Relaxed structures: ZnS

In ZnS, every S atom was replaced by Se or Te. Each began in the structure of ZnS, and the atoms and the lattice relaxed within its symmetry.

ZnS (F-43m), relaxed in RPBE (ABINIT):
{"group": "F-43m", "cell": {"a": 5.518}, "sites": [["S", "4c", 0.25, 0.25, 0.25], ["Zn", "4a", 0, 0, 0]]}

ZnSe (F-43m), relaxed in RPBE (ABINIT):
{"group": "F-43m", "cell": {"a": 5.824}, "sites": [["Se", "4c", 0.25, 0.25, 0.25], ["Zn", "4a", 0, 0, 0]]}

ZnTe (F-43m), relaxed in RPBE (ABINIT):
{"group": "F-43m", "cell": {"a": 6.279}, "sites": [["Te", "4c", 0.25, 0.25, 0.25], ["Zn", "4a", 0, 0, 0]]}

ZnSe (F-43m), held on the lattice of ZnS, relaxed in PBEsol (Quantum ESPRESSO):
{"group": "F-43m", "cell": {"a": 5.351}, "sites": [["Se", "4c", 0.25, 0.25, 0.25], ["Zn", "4a", 0, 0, 0]]}

ZnSe (F-43m), held on the lattice of ZnS, relaxed in RPBE (ABINIT):
{"group": "F-43m", "cell": {"a": 5.517}, "sites": [["Se", "4c", 0.25, 0.25, 0.25], ["Zn", "4a", 0, 0, 0]]}
